Relaxed structures: SiGe

In SiGe, one Si atom in 16 (site 2 of 2) was replaced by In, Sb or Bi. All runs used one cell of 32 atoms, in which the atoms and the lattice relaxed.

In substituting for Si (site 2 of 2) in SiGe (I212121), 1 in 16, relaxed in r2SCAN (VASP):
32
Lattice="5.5802 5.58 0 -5.5406 5.5404 0 0.0198 5.5602 11.2467" pbc="T T T"
Si -4.161 5.495 0.007
Si -1.35 8.386 0.007
In 0.015 4.17 1.332
Ge -2.755 6.94 1.369
Ge 2.805 6.96 1.359
Si 0.035 9.73 1.375
Ge 1.372 8.346 2.799
Ge -1.303 11.114 2.799
Ge -1.397 5.623 2.958
Ge -4.113 8.258 2.958
Si 0.024 7.002 4.282
Ge -2.692 9.723 4.283
Ge 2.761 9.737 4.283
Si 0.045 12.458 4.282
Si 1.427 5.623 5.603
Si 4.183 8.297 5.603
Si -1.327 8.328 5.694
Si 1.397 11.133 5.694
Ge 0.015 4.17 6.898
Si -2.755 6.94 6.997
Si 2.805 6.96 7.007
Ge 0.035 9.73 7.089
Ge -4.133 8.362 8.366
Ge 4.202 11.098 8.366
Ge 1.477 8.331 8.472
Ge -1.408 11.129 8.472
Ge 0.013 6.902 9.837
Si -2.796 9.709 9.835
Si 2.865 9.752 9.835
Ge 0.056 12.559 9.837
Si -1.45 8.291 11.126
Si 1.519 11.17 11.126

In substituting for Si (site 2 of 2) in SiGe (I212121), 1 in 16, relaxed in PBEsol (GPAW):
32
Lattice="5.5887 5.5882 0 -5.5465 5.546 0 0.0211 5.5671 11.2561" pbc="T T T"
Si -4.165 5.5 0.009
Si -1.35 8.397 0.009
In 0.016 4.175 1.333
Ge -2.757 6.948 1.373
Ge 2.81 6.969 1.362
Si 0.037 9.742 1.372
Ge 1.375 8.357 2.8
Ge -1.301 11.128 2.8
Ge -1.393 5.622 2.956
Ge -4.122 8.274 2.956
Si 0.026 7.012 4.286
Ge -2.69 9.736 4.285
Ge 2.764 9.749 4.285
Si 0.048 12.472 4.286
Si 1.433 5.635 5.604
Si 4.188 8.303 5.604
Si -1.326 8.336 5.701
Si 1.4 11.149 5.701
Ge 0.016 4.175 6.896
Si -2.757 6.948 6.999
Si 2.81 6.969 7.011
Ge 0.037 9.742 7.101
Ge -4.137 8.373 8.37
Ge 4.211 11.112 8.37
Ge 1.482 8.341 8.483
Ge -1.408 11.144 8.483
Ge 0.014 6.908 9.845
Si -2.799 9.721 9.847
Si 2.873 9.764 9.847
Ge 0.06 12.577 9.845
Si -1.447 8.306 11.139
Si 1.521 11.179 11.139

Sb substituting for Si (site 2 of 2) in SiGe (I212121), 1 in 16, relaxed in r2SCAN (VASP):
32
Lattice="5.5875 5.588 0 -5.5976 5.5981 0 -0.005 5.593 11.1088" pbc="T T T"
Si -4.209 5.539 0
Si -1.396 8.448 0
Ge -2.803 6.994 1.322
Sb -0.004 4.195 1.366
Ge 2.79 6.989 1.376
Si -0.009 9.788 1.355
Ge 1.334 8.397 2.768
Ge -1.352 11.178 2.768
Ge -1.479 5.708 2.914
Ge -4.127 8.28 2.914
Si 0.01 7.033 4.236
Ge -2.76 9.812 4.241
Ge 2.742 9.764 4.241
Si -0.028 12.542 4.236
Si 1.4 5.646 5.549
Si 4.18 8.332 5.549
Si -1.388 8.362 5.596
Si 1.37 11.213 5.596
Ge -0.004 4.195 6.862
Si -2.803 6.994 6.909
Si 2.79 6.989 6.913
Ge -0.009 9.788 6.958
Ge -4.172 8.41 8.286
Ge 1.444 8.381 8.336
Ge -1.461 11.194 8.336
Ge 4.155 11.166 8.286
Ge 0.006 6.952 9.717
Si -2.843 9.8 9.717
Si 2.825 9.775 9.717
Ge -0.023 12.624 9.717
Si -1.512 8.328 10.978
Si 1.494 11.248 10.978

Sb substituting for Si (site 2 of 2) in SiGe (I212121), 1 in 16, relaxed in PBEsol (GPAW):
32
Lattice="5.5966 5.5976 0 -5.6066 5.6076 0 -0.005 5.6026 11.1124" pbc="T T T"
Si -4.217 5.546 -0.001
Si -1.398 8.465 -0.001
Ge -2.807 7.006 1.319
Sb -0.004 4.202 1.367
Ge 2.795 7.001 1.38
Si -0.009 9.805 1.353
Ge 1.336 8.412 2.768
Ge -1.354 11.197 2.768
Ge -1.481 5.717 2.914
Ge -4.133 8.294 2.914
Si 0.012 7.045 4.239
Ge -2.764 9.83 4.242
Ge 2.746 9.779 4.242
Si -0.03 12.564 4.239
Si 1.402 5.658 5.552
Si 4.187 8.344 5.552
Si -1.391 8.374 5.597
Si 1.373 11.236 5.597
Ge -0.004 4.202 6.866
Si -2.807 7.006 6.908
Si 2.795 7.001 6.912
Ge -0.009 9.805 6.96
Ge -4.177 8.423 8.29
Ge 1.447 8.396 8.338
Ge -1.464 11.214 8.338
Ge 4.16 11.186 8.29
Ge 0.008 6.964 9.719
Si -2.847 9.818 9.724
Si 2.829 9.791 9.724
Ge -0.025 12.645 9.719
Si -1.511 8.346 10.984
Si 1.493 11.263 10.984

Bi substituting for Si (site 2 of 2) in SiGe (I212121), 1 in 16, relaxed in r2SCAN (VASP):
32
Lattice="5.6095 5.6032 0 -5.6064 5.6001 0 0.0016 5.6017 11.1345" pbc="T T T"
Si -4.217 5.543 0.002
Si -1.387 8.459 0.002
Ge -2.802 7.001 1.333
Bi 0.001 4.201 1.364
Ge 2.806 7.003 1.376
Si 0.003 9.803 1.356
Ge 1.346 8.414 2.774
Ge -1.341 11.192 2.774
Ge -1.506 5.747 2.966
Ge -4.098 8.256 2.966
Si 0.018 7.059 4.255
Ge -2.742 9.823 4.26
Ge 2.748 9.783 4.26
Si -0.013 12.547 4.255
Si 1.417 5.662 5.556
Si 4.195 8.344 5.556
Si -1.373 8.384 5.629
Si 1.378 11.222 5.629
Ge 0.001 4.201 6.844
Si -2.802 7.001 6.923
Si 2.806 7.003 6.931
Ge 0.003 9.803 7
Ge -4.186 8.429 8.285
Ge 4.191 11.177 8.285
Ge 1.462 8.393 8.368
Ge -1.457 11.213 8.368
Ge 0.01 6.948 9.727
Si -2.857 9.807 9.729
Si 2.862 9.798 9.729
Ge -0.005 12.658 9.727
Si -1.543 8.301 10.963
Si 1.549 11.305 10.963

Bi substituting for Si (site 2 of 2) in SiGe (I212121), 1 in 16, relaxed in PBEsol (GPAW):
32
Lattice="5.6228 5.6118 0 -5.6193 5.6083 0 0.0017 5.6101 11.1336" pbc="T T T"
Si -4.227 5.549 0.002
Si -1.39 8.474 0.002
Ge -2.808 7.012 1.328
Bi 0.001 4.208 1.368
Ge 2.813 7.013 1.38
Si 0.003 9.818 1.352
Ge 1.349 8.427 2.772
Ge -1.343 11.208 2.772
Ge -1.51 5.756 2.967
Ge -4.107 8.267 2.967
Si 0.021 7.071 4.257
Ge -2.746 9.84 4.26
Ge 2.752 9.796 4.26
Si -0.015 12.564 4.257
Si 1.422 5.673 5.555
Si -1.376 8.394 5.629
Si 4.204 8.354 5.555
Si 1.382 11.241 5.629
Ge 0.001 4.208 6.843
Si -2.808 7.012 6.92
Si 2.813 7.013 6.927
Ge 0.003 9.818 7.001
Ge -4.194 8.441 8.284
Ge 4.2 11.194 8.284
Ge 1.467 8.405 8.367
Ge -1.461 11.231 8.367
Ge 0.013 6.957 9.725
Si -2.863 9.824 9.73
Si 2.869 9.811 9.73
Ge -0.006 12.678 9.725
Si -1.544 8.317 10.963
Si 1.55 11.318 10.963
